Relaxed structures: Au5Ag4Ge

Films of Au5Ag4Ge were cut with (110) or (101) faces. Each has the bulk's composition, and bare surfaces. Indices refer to the conventional cell of the ordered crystal (P4/mmm). The in-plane lattice was held at the bulk's, and all atoms relaxed.

Au5Ag4Ge (P4/mmm), relaxed in PBEsol:
{"group": "P4/mmm", "cell": {"a": 2.889, "c": 20.318}, "sites": [["Ag", "2g", 0, 0, 0.099], ["Ag", "2g", 0, 0, 0.2973], ["Au", "1c", 0.5, 0.5, 0], ["Au", "2h", 0.5, 0.5, 0.1981], ["Au", "2h", 0.5, 0.5, 0.3977], ["Ge", "1b", 0, 0, 0.5]]}

The (110) surface of Au5Ag4Ge (P4/mmm), 8.2 Å film, relaxed in r2SCAN:
40
Lattice="20.6006 0 0 0 4.1268 0 0 0 19.129" pbc="T T F"
Ge 10.3 2.063 6.204
Au 8.283 0 6.507
Au 12.317 0 6.507
Ag 2.091 2.063 6.524
Ag 6.247 2.063 6.511
Ag 14.354 2.063 6.511
Ag 18.509 2.063 6.524
Au 0 0 6.611
Au 4.199 0 6.62
Au 16.401 0 6.62
Ge 10.3 0 8.32
Ag 2.09 0 8.549
Ag 18.511 0 8.549
Au 0 2.063 8.549
Au 8.404 2.063 8.529
Au 12.197 2.063 8.529
Ag 6.287 0 8.566
Ag 14.313 0 8.566
Au 4.178 2.063 8.557
Au 16.423 2.063 8.557
Au 0 0 10.58
Au 4.178 0 10.572
Au 8.404 0 10.6
Au 12.197 0 10.6
Au 16.423 0 10.572
Ag 2.09 2.063 10.58
Ag 6.287 2.063 10.563
Ag 14.313 2.063 10.563
Ag 18.511 2.063 10.58
Ge 10.3 2.063 10.809
Au 0 2.063 12.518
Au 4.199 2.063 12.509
Au 16.401 2.063 12.509
Ag 2.091 0 12.605
Ag 6.247 0 12.618
Ag 14.354 0 12.618
Ag 18.509 0 12.605
Au 8.283 2.063 12.622
Au 12.317 2.063 12.622
Ge 10.3 0 12.925

The (110) surface of Au5Ag4Ge (P4/mmm), 8.2 Å film, relaxed in PBEsol:
40
Lattice="20.3185 0 0 0 4.0859 0 0 0 19.129" pbc="T T F"
Ge 10.159 2.043 6.155
Au 8.213 0 6.504
Au 12.105 0 6.504
Ag 6.176 2.043 6.537
Ag 14.142 2.043 6.537
Au 0 0 6.647
Au 4.15 0 6.644
Au 16.169 0 6.644
Ag 2.072 2.043 6.567
Ag 18.246 2.043 6.567
Ge 10.159 0 8.394
Au 8.289 2.043 8.523
Au 12.03 2.043 8.523
Ag 2.071 0 8.564
Ag 6.215 0 8.567
Ag 14.103 0 8.567
Ag 18.247 0 8.564
Au 0 2.043 8.561
Au 4.139 2.043 8.565
Au 16.179 2.043 8.565
Au 0 0 10.568
Au 4.139 0 10.564
Au 8.289 0 10.606
Au 12.03 0 10.606
Au 16.179 0 10.564
Ag 2.071 2.043 10.565
Ag 6.215 2.043 10.562
Ag 14.103 2.043 10.562
Ag 18.247 2.043 10.565
Ge 10.159 2.043 10.735
Au 0 2.043 12.482
Au 4.15 2.043 12.485
Au 16.169 2.043 12.485
Ag 2.072 0 12.562
Ag 6.176 0 12.592
Ag 14.142 0 12.592
Ag 18.246 0 12.562
Au 8.213 2.043 12.625
Au 12.105 2.043 12.625
Ge 10.159 0 12.974

The (101) surface of Au5Ag4Ge (P4/mmm), 11.4 Å film, relaxed in r2SCAN:
40
Lattice="20.8062 0 0 0 2.9181 0 0 0 23.8754" pbc="T T F"
Au 13.51 1.459 6.161
Ag 2.157 0 6.744
Ge 11.371 0 7.02
Au 16.232 1.459 7.203
Ag 6.558 0 7.307
Au 8.963 1.459 7.524
Au 20.701 1.459 7.721
Au 4.203 1.459 8.098
Ag 14.125 0 8.501
Ag 18.323 0 8.605
Au 11.729 1.459 9.429
Ag 1.737 0 9.456
Ge 9.354 0 9.888
Ag 5.864 0 9.964
Au 16.081 1.459 10.047
Au 20.139 1.459 10.506
Au 3.573 1.459 11.061
Ag 13.648 0 11.182
Au 7.827 1.459 11.582
Ag 17.935 0 11.651
Ag 1.221 0 12.224
Au 11.329 1.459 12.293
Ag 5.509 0 12.694
Au 15.584 1.459 12.815
Au 19.824 1.459 13.37
Au 3.076 1.459 13.829
Ag 13.293 0 13.911
Ge 9.803 0 13.988
Ag 17.42 0 14.42
Au 7.428 1.459 14.446
Ag 0.834 0 15.27
Ag 5.032 0 15.375
Au 14.954 1.459 15.778
Au 19.262 1.459 16.155
Au 10.193 1.459 16.351
Ag 12.599 0 16.568
Au 2.925 1.459 16.673
Ge 7.785 0 16.855
Ag 17 0 17.132
Au 5.647 1.459 17.715

The (101) surface of Au5Ag4Ge (P4/mmm), 11.4 Å film, relaxed in PBEsol:
40
Lattice="20.5229 0 0 0 2.8891 0 0 0 23.8754" pbc="T T F"
Au 13.41 1.445 6.092
Ag 2.265 0 6.898
Ge 11.24 0 6.907
Au 16.104 1.445 7.19
Ag 6.538 0 7.49
Au 8.929 1.445 7.561
Au 20.518 1.445 7.812
Au 4.227 1.445 8.344
Ag 13.993 0 8.405
Ag 18.142 0 8.631
Au 11.616 1.445 9.252
Ag 1.787 0 9.564
Ge 9.253 0 9.972
Au 15.879 1.445 9.992
Ag 5.955 0 10.151
Au 19.907 1.445 10.537
Ag 13.428 0 11.047
Au 3.608 1.445 11.174
Ag 17.682 0 11.603
Au 7.847 1.445 11.827
Au 11.049 1.445 12.049
Ag 1.214 0 12.272
Au 15.287 1.445 12.702
Ag 5.468 0 12.829
Au 19.512 1.445 13.338
Ag 12.941 0 13.724
Ge 9.642 0 13.904
Au 3.017 1.445 13.884
Ag 17.108 0 14.312
Au 7.28 1.445 14.623
Ag 0.754 0 15.244
Ag 4.902 0 15.471
Au 14.669 1.445 15.532
Au 18.9 1.445 16.064
Au 9.967 1.445 16.315
Ag 12.358 0 16.385
Au 2.792 1.445 16.686
Ge 7.655 0 16.969
Ag 16.631 0 16.978
Au 5.485 1.445 17.783
